Magnetic moments of FeZr2O5 (Cmcm)

The starting structure is that of FeTi2O5 (Cmcm), with Ti replaced by Zr.

VASP relaxed the atoms and the lattice in PBE+U, with PBE PAW potentials (O, Fe_pv, Zr_sv), a 520 eV cutoff, Gaussian smearing of 0.05 eV, U = 5.3 eV on Fe d and 6×6×2 k-points along the computed cell's own vectors. r2SCAN was run once at that geometry, with no U, from the same starting spins. The spins are collinear and spin–orbit coupling is left out, so no moment has an orbital part. An atom's moment is the part within a sphere round it, so the atoms' moments needn't add up to the cell's. In a test, such moments on V to Ni lay typically 0.2 to 0.4 μB from measured ordered moments. In a test, a search of spin orders like the one below ended with antiparallel spins for three in four known antiferromagnets, and with parallel ones for seven in eight ferromagnets.

Computing times, on virtual CPUs of a shared server
Method | k-points | Work | Runs | Total CPU time
PBE+U (VASP) | 6×6×2 | 1 cell of 16 atoms, relaxed | 4 | 69 min
r2SCAN (VASP) | 6×6×2 | 1 cell of 16 atoms, fixed geometry | 1 | 46 min
A total includes any relaxation, mostly from another method's geometry, and further runs for band edges, spin states, other properties or references, whose cells and meshes can differ.

The PBE+U formation energy is against the pure elements, each relaxed by the same method but with no U on Fe. It includes the fitted corrections of Wang et al. (2021) that the Materials Project uses: −0.687 eV for each O and −2.256 eV for each Fe. In a test on known compounds, such values lay typically 0.05 eV per atom from measured enthalpies, and over 0.18 in one case of ten. It doesn't show whether the crystal is stable against other compounds.

The crystal is orthorhombic, Cmcm (No. 63), with a = 4.013 Å, b = 10.529 Å, c = 10.645 Å. These and the sites are of the conventional cell, and the computed one has 16 atoms.

Element | Site | Position | Spin moment in PBE+U (μB) | Spin moment in r2SCAN (μB)
O | 8f | 0, 0.6933, 0.0642 | 0.02 | 0.03
O | 8f | 0, 0.0470, 0.6126 | 0.02 | 0.04
O | 4c | 0, 0.2196, 1/4 | 0.03 | 0.07
Fe | 4c | 0, 0.1847, 3/4 | 3.75 | 3.65
Zr | 8f | 0, 0.1370, 0.0679 | 0.01 | 0.01

Property | Method and value
Net spin moment of the 16-atom cell | PBE+U gives 8.00 μB, r2SCAN gives 8.00 μB
Formation energy | PBE+U gives −3.288 eV/atom
Volume | PBE+U gives 14.06 Å³ per atom

In PBE+U the state given has parallel spins, and a gap at the computed k-points. Its spins started with sizes of 5 μB on Fe. The crystal was first relaxed from a start with parallel spins, and one other pattern of signs was then tried at that geometry. The first state is the one given. The other had antiparallel spins that cancel, and lay within 1 meV per atom of Fe of it, above or below. So small a difference leaves the true order open. The relaxation kept the symmetry of the atoms and their starting spins. Any distortions of under 0.02 Å were then averaged out.